Relaxed structures: Sr2Sc2O5

Films of Sr2Sc2O5 with (010) faces were cut to different thicknesses. Each has the bulk's composition, and bare surfaces. Indices refer to the conventional cell of the ordered crystal (C2/m). The in-plane lattice was held at the bulk's, and all atoms relaxed.

Sr2Sc2O5 (C2/m), relaxed in r2SCAN+rVV10:
{"group": "C2/m", "cell": {"a": 11.39, "b": 4.15, "c": 6.111, "beta": 115.9}, "sites": [["O", "2a", 0, 0, 0], ["O", "4i", 0.1446, 0, 0.5435], ["O", "4i", 0.1595, 0.5, 0.9235], ["Sc", "4i", 0.1396, 0, 0.8588], ["Sr", "4i", 0.1142, 0.5, 0.3077]]}

The (010) surface of Sr2Sc2O5 (C2/m), 4.1 Å film, relaxed in HSE06:
18
Lattice="10.7123 -0.0683 0 -0.8421 6.0416 0 0 0 15.0601" pbc="T T F"
O 1.599 1.399 6.453
O 8.271 4.574 6.453
O 6.966 0.483 6.594
Sr 9.271 1.092 6.643
Sc 3.623 1.359 6.628
Sc 6.247 4.614 6.628
Sr 0.599 4.881 6.643
O 2.904 5.49 6.594
O 4.935 2.987 6.684
O 0 0 8.376
Sc 1.312 1.628 8.433
Sr 6.376 1.826 8.418
Sr 3.494 4.147 8.418
Sc 8.559 4.345 8.433
O 8.681 2.435 8.466
O 1.189 3.538 8.466
O 3.336 1.587 8.607
O 6.534 4.386 8.607

The (010) surface of Sr2Sc2O5 (C2/m), 4.1 Å film, relaxed in PBEsol:
18
Lattice="10.5061 0 0 -0.7874 6.0193 0 0 0 15.0601" pbc="T T F"
O 1.553 1.411 6.459
O 8.166 4.609 6.459
O 6.817 0.546 6.594
Sr 9.113 1.149 6.632
Sc 3.576 1.37 6.622
Sc 6.143 4.649 6.622
Sr 0.606 4.87 6.632
O 2.902 5.473 6.594
O 4.859 3.01 6.685
O 0 0 8.375
Sc 1.284 1.64 8.438
Sr 6.253 1.861 8.428
Sr 3.466 4.159 8.428
Sc 8.435 4.38 8.438
O 8.549 2.464 8.466
O 1.17 3.556 8.466
O 3.306 1.599 8.601
O 6.412 4.42 8.601

The (010) surface of Sr2Sc2O5 (C2/m), 4.1 Å film, relaxed in r2SCAN:
18
Lattice="10.56 -0.0071 0 -0.7955 6.0547 0 0 0 15.0601" pbc="T T F"
O 1.539 1.43 6.464
O 8.226 4.618 6.464
O 6.863 0.529 6.569
Sr 9.174 1.167 6.639
Sc 3.579 1.382 6.599
Sc 6.185 4.666 6.599
Sr 0.591 4.881 6.639
O 2.901 5.518 6.569
O 4.882 3.024 6.655
O 0 0 8.405
Sr 6.269 1.85 8.421
Sr 3.496 4.198 8.421
Sc 1.303 1.642 8.461
O 8.579 2.487 8.491
O 1.186 3.56 8.491
Sc 8.462 4.405 8.461
O 3.343 1.594 8.597
O 6.421 4.454 8.597

The (010) surface of Sr2Sc2O5 (C2/m), 6.2 Å film, relaxed in HSE06:
27
Lattice="10.7123 -0.0683 0 -0.8421 6.0416 0 0 0 17.1202" pbc="T T F"
O 1.27 1.61 6.468
O 8.6 4.364 6.468
Sr 9.305 0.903 6.57
Sc 3.33 1.694 6.648
O 4.935 2.987 6.628
Sc 6.54 4.279 6.648
Sr 0.566 5.07 6.57
O 7.089 0.101 6.779
O 2.781 5.873 6.779
O 0 0 8.56
Sr 6.21 1.489 8.56
Sc 0.873 1.915 8.56
O 2.978 2.138 8.56
O 9.243 2.105 8.56
O 6.893 3.836 8.56
O 0.628 3.868 8.56
Sc 8.998 4.058 8.56
Sr 3.66 4.484 8.56
O 7.089 0.101 10.341
O 2.781 5.873 10.341
Sc 3.33 1.694 10.472
O 4.935 2.987 10.492
Sc 6.54 4.279 10.472
Sr 9.305 0.903 10.55
Sr 0.566 5.07 10.55
O 1.27 1.61 10.652
O 8.6 4.364 10.652

The (010) surface of Sr2Sc2O5 (C2/m), 6.2 Å film, relaxed in PBEsol:
27
Lattice="10.5061 0 0 -0.7874 6.0193 0 0 0 17.1202" pbc="T T F"
O 1.245 1.601 6.471
O 8.473 4.418 6.471
Sr 9.13 0.99 6.566
Sc 3.296 1.675 6.631
O 4.859 3.01 6.628
Sc 6.422 4.344 6.631
Sr 0.589 5.03 6.566
O 6.933 0.192 6.754
O 2.785 5.827 6.754
O 0 0 8.56
Sr 6.108 1.569 8.56
Sc 0.892 1.893 8.56
O 2.985 2.074 8.56
O 9.034 2.167 8.56
O 0.685 3.852 8.56
O 6.733 3.945 8.56
Sc 8.827 4.127 8.56
Sr 3.611 4.45 8.56
O 6.933 0.192 10.366
O 2.785 5.827 10.366
Sc 3.296 1.675 10.49
O 4.859 3.01 10.492
Sc 6.422 4.344 10.49
Sr 9.13 0.99 10.555
O 1.245 1.601 10.649
O 8.473 4.418 10.649
Sr 0.589 5.03 10.555

The (010) surface of Sr2Sc2O5 (C2/m), 6.2 Å film, relaxed in r2SCAN:
27
Lattice="10.56 -0.0071 0 -0.7955 6.0547 0 0 0 17.1202" pbc="T T F"
Sr 9.176 1 6.544
O 1.245 1.627 6.456
O 8.52 4.421 6.456
Sr 0.588 5.048 6.544
Sc 3.308 1.69 6.621
O 4.882 3.024 6.611
Sc 6.457 4.358 6.621
O 6.968 0.173 6.744
O 2.797 5.874 6.744
O 0 0 8.56
Sr 6.128 1.563 8.56
Sc 0.888 1.906 8.56
O 2.996 2.089 8.56
O 9.079 2.178 8.56
O 0.685 3.87 8.56
O 6.768 3.958 8.56
Sc 8.876 4.142 8.56
Sr 3.636 4.485 8.56
O 6.968 0.173 10.376
O 2.797 5.874 10.376
Sc 3.308 1.69 10.499
O 4.882 3.024 10.51
Sc 6.457 4.358 10.499
Sr 9.176 1 10.576
Sr 0.588 5.048 10.576
O 1.245 1.627 10.665
O 8.52 4.421 10.665

The (010) surface of Sr2Sc2O5 (C2/m), 6.2 Å film, relaxed in r2SCAN+rVV10:
27
Lattice="10.2983 0.0898 0 -0.7202 6.0712 0 0 0 17.1202" pbc="T T F"
Sr 8.952 1.13 6.522
O 1.223 1.648 6.453
O 8.355 4.513 6.453
Sr 0.626 5.031 6.522
Sc 3.277 1.678 6.601
O 4.789 3.081 6.585
Sc 6.301 4.483 6.601
O 6.769 0.291 6.702
O 2.809 5.87 6.702
O 0 0 8.56
Sr 6.023 1.675 8.56
Sc 0.895 1.897 8.56
O 3.007 2.033 8.56
O 8.834 2.286 8.56
O 0.744 3.875 8.56
O 6.571 4.128 8.56
Sc 8.683 4.264 8.56
Sr 3.556 4.487 8.56
O 6.769 0.291 10.418
O 2.809 5.87 10.418
Sc 3.277 1.678 10.519
O 4.789 3.081 10.536
Sc 6.301 4.483 10.519
Sr 8.952 1.13 10.599
Sr 0.626 5.031 10.599
O 1.223 1.648 10.668
O 8.355 4.513 10.668

The (010) surface of Sr2Sc2O5 (C2/m), 8.2 Å film, relaxed in HSE06:
36
Lattice="10.7123 -0.0683 0 -0.8421 6.0416 0 0 0 19.1803" pbc="T T F"
O 1.486 1.482 6.501
O 8.384 4.491 6.501
O 7.058 0.376 6.579
Sc 3.528 1.451 6.557
O 4.935 2.987 6.56
Sc 6.342 4.522 6.557
O 2.812 5.597 6.579
Sr 9.316 1.057 6.655
Sr 0.554 4.917 6.655
O 0 0 8.5
Sr 6.33 1.737 8.462
Sr 3.54 4.236 8.462
Sc 1.277 1.697 8.56
O 3.352 1.681 8.568
O 8.815 2.337 8.6
O 1.055 3.636 8.6
O 6.518 4.292 8.568
Sc 8.593 4.276 8.56
O 6.833 0.581 10.58
O 1.583 1.305 10.612
Sc 3.658 1.29 10.621
Sc 6.212 4.683 10.621
O 8.287 4.668 10.612
O 3.038 5.392 10.58
Sr 9.317 1.181 10.718
O 4.935 2.987 10.68
Sr 0.553 4.792 10.718
Sr 6.331 1.862 12.526
Sr 3.539 4.111 12.526
O 0 0 12.621
Sc 1.407 1.535 12.623
O 8.589 2.542 12.601
O 1.281 3.431 12.601
Sc 8.463 4.438 12.623
O 3.449 1.505 12.679
O 6.421 4.469 12.679

The (010) surface of Sr2Sc2O5 (C2/m), 8.2 Å film, relaxed in PBEsol:
36
Lattice="10.5061 0 0 -0.7874 6.0193 0 0 0 19.1803" pbc="T T F"
O 1.436 1.488 6.505
O 8.283 4.531 6.505
O 6.909 0.439 6.578
Sc 3.473 1.459 6.554
O 4.859 3.01 6.576
Sc 6.245 4.561 6.554
O 2.81 5.581 6.578
Sr 9.154 1.12 6.651
Sr 0.565 4.899 6.651
O 0 0 8.515
Sr 6.211 1.785 8.467
Sr 3.508 4.235 8.467
Sc 1.246 1.707 8.563
O 3.313 1.679 8.565
O 8.673 2.368 8.597
O 1.046 3.652 8.597
O 6.406 4.341 8.565
Sc 8.473 4.312 8.563
O 6.693 0.642 10.583
O 1.546 1.331 10.615
Sc 3.614 1.302 10.617
Sc 6.105 4.717 10.617
O 8.173 4.688 10.615
O 3.026 5.377 10.583
Sr 9.155 1.225 10.713
O 4.859 3.01 10.665
Sr 0.564 4.794 10.713
Sr 6.212 1.89 12.53
Sr 3.507 4.13 12.53
O 0 0 12.604
Sc 1.386 1.551 12.626
O 8.457 2.571 12.602
O 1.262 3.448 12.602
Sc 8.333 4.468 12.626
O 3.424 1.522 12.676
O 6.295 4.498 12.676

The (010) surface of Sr2Sc2O5 (C2/m), 8.2 Å film, relaxed in r2SCAN:
36
Lattice="10.56 -0.0071 0 -0.7955 6.0547 0 0 0 19.1803" pbc="T T F"
O 1.436 1.512 6.485
Sc 3.488 1.468 6.532
O 4.882 3.024 6.548
O 8.328 4.536 6.485
Sc 6.276 4.579 6.532
O 6.945 0.426 6.551
Sr 9.203 1.135 6.623
Sr 0.561 4.913 6.623
O 2.819 5.621 6.551
O 0 0 8.508
Sr 6.238 1.785 8.459
Sr 3.527 4.262 8.459
Sc 1.252 1.714 8.558
O 3.332 1.682 8.557
O 8.717 2.385 8.594
O 1.047 3.662 8.594
Sc 8.512 4.333 8.558
O 6.432 4.366 8.557
O 6.725 0.632 10.586
O 1.55 1.342 10.624
Sc 3.63 1.309 10.622
Sc 6.134 4.738 10.622
O 8.214 4.706 10.624
O 3.039 5.416 10.586
Sr 9.205 1.231 10.721
O 4.882 3.024 10.673
Sr 0.56 4.816 10.721
O 0 0 12.632
Sc 1.394 1.556 12.648
Sr 6.239 1.882 12.557
O 8.497 2.591 12.629
O 1.267 3.457 12.629
Sr 3.526 4.166 12.557
Sc 8.371 4.492 12.648
O 3.446 1.512 12.695
O 6.318 4.536 12.695

The (010) surface of Sr2Sc2O5 (C2/m), 8.2 Å film, relaxed in r2SCAN+rVV10:
36
Lattice="10.2983 0.0898 0 -0.7202 6.0712 0 0 0 19.1803" pbc="T T F"
O 6.735 0.512 6.546
O 1.399 1.545 6.476
Sc 3.447 1.484 6.533
O 4.789 3.081 6.55
O 8.179 4.617 6.476
Sc 6.131 4.677 6.533
O 2.843 5.649 6.546
Sr 8.979 1.234 6.587
Sr 0.599 4.927 6.587
O 0 0 8.499
Sr 6.101 1.872 8.474
Sr 3.477 4.289 8.474
Sc 1.201 1.742 8.553
O 3.288 1.695 8.559
O 8.561 2.462 8.581
O 1.017 3.699 8.581
Sc 8.377 4.419 8.553
O 6.29 4.466 8.559
O 6.526 0.709 10.6
Sc 3.588 1.338 10.628
O 1.501 1.386 10.621
Sc 5.99 4.823 10.628
O 8.077 4.775 10.621
O 3.052 5.452 10.6
Sr 8.986 1.298 10.706
O 4.789 3.081 10.681
Sr 0.592 4.863 10.706
O 0 0 12.631
Sc 1.342 1.597 12.647
Sr 6.108 1.936 12.593
O 8.352 2.658 12.634
O 1.226 3.503 12.634
Sr 3.47 4.225 12.593
Sc 8.236 4.564 12.647
O 3.39 1.536 12.704
O 6.188 4.625 12.704
